Crystal record: NaCa2Co3O6 (Fmmm)

The starting structure is that of NaBa2Cu3O6 (Fmmm), with Cu replaced by Co, and Ba replaced by Ca.

Method
VASP relaxed the atoms and the lattice in PBE+U, with PBE PAW potentials (O, Na_pv, Ca_pv, Co), a 520 eV cutoff, Gaussian smearing of 0.05 eV, U = 3.32 eV on Co d and 4×4×4 k-points along the computed cell's own vectors. r2SCAN was run once at that geometry, with no U, from the same starting spins. The spins are collinear and spin–orbit coupling is left out, so no moment has an orbital part. An atom's moment is the part within a sphere round it, so the atoms' moments needn't add up to the cell's. In a test, such moments on V to Ni lay typically 0.2 to 0.4 μB from measured ordered moments. In a test, a search of spin orders like the one below ended with antiparallel spins for three in four known antiferromagnets, and with parallel ones for seven in eight ferromagnets.

Computing times, on virtual CPUs of a shared Intel Xeon server
Method | k-points | Work | Runs | Total CPU time
PBE+U (VASP) | 4×4×4 | 1 cell of 24 atoms, relaxed | 21 | 17 h
r2SCAN (VASP) | 4×4×4 | 1 cell of 24 atoms, fixed geometry | 1 | 1.9 h
A total includes any relaxation, mostly from another method's geometry, and further runs for band edges, spin states, other properties or references, whose cells and meshes can differ.

A machine-learned potential finds that the relaxed structure, once disturbed, distorts and gains about 46 meV per atom or more. The PBE+U formation energy is against the pure elements, each relaxed by the same method but with no U on Co. It includes the fitted corrections of Wang et al. (2021) that the Materials Project uses: −0.687 eV for each O and −1.638 eV for each Co. In a test on known compounds, such values lay typically 0.05 eV per atom from measured enthalpies, and over 0.18 in one case of ten. It doesn't show whether the crystal is stable against other compounds.

Structure
The crystal is orthorhombic (Fmmm). Its 24-atom cell in POSCAR format:
NaCa2Co3O6
1.0
0 5.3146 6.5196
4.2454 0 6.5196
4.2454 5.3146 0
O Na Ca Co
12 2 4 6
Direct
0.6711 0.5375 0.0899
0.7015 0.0899 0.5375
0.0899 0.7015 0.6711
0.5375 0.6711 0.7015
0.3289 0.4625 0.9101
0.2985 0.9101 0.4625
0.282 0.0383 0.9617
0.4625 0.3289 0.2985
0.0383 0.282 0.718
0.9617 0.718 0.282
0.718 0.9617 0.0383
0.9101 0.2985 0.3289
0.3133 0.3133 0.6867
0.6867 0.6867 0.3133
0.25 0.25 0.25
0.75 0.75 0.75
0.7528 0.2472 0.7528
0.2472 0.7528 0.2472
0.2923 0.9775 0.7077
0.0225 0.7077 0.9775
0.9775 0.2923 0.0225
0.7077 0.0225 0.2923
0.6661 0.3339 0.3339
0.3339 0.6661 0.6661

Spin moments in μB, in the same order of atoms:
PBE+U: 0.00 0.00 0.00 0.00 0.00 0.00 0.00 0.00 0.00 0.00 0.00 0.00 0.00 0.00 0.00 0.00 0.00 0.00 1.24 1.24 −1.24 −1.24 −1.35 1.35
r2SCAN: −0.02 −0.02 0.02 0.02 0.02 0.02 0.00 −0.02 0.00 0.00 0.00 −0.02 0.00 0.00 0.00 0.00 0.00 0.00 1.30 1.30 −1.30 −1.30 −1.00 1.00

Results
Property | Method and value
Net spin moment of the 24-atom cell | PBE+U gives 0.00 μB, r2SCAN gives 0.00 μB
Formation energy | PBE+U gives −1.870 eV/atom
Volume | PBE+U gives 12.26 Å³ per atom

In PBE+U the state given has antiparallel spins that cancel, and a gap at the computed k-points. Its spins started with sizes of 0.6 μB on Co. The crystal was first relaxed from a start with parallel spins, and two other patterns of signs were then tried at that geometry. The lower lay 7 meV per atom of Co below the first state, so it was relaxed in its turn and is the one given. The first had parallel spins, with a net moment of 8.00 μB for this cell. So small a difference leaves the true order open. The same was done from high starting moments on Co, which ended 19 meV per atom higher, with up to 2.6 μB on Co. The relaxation kept the symmetry of the atoms and their starting spins. Any distortions of under 0.02 Å were then averaged out.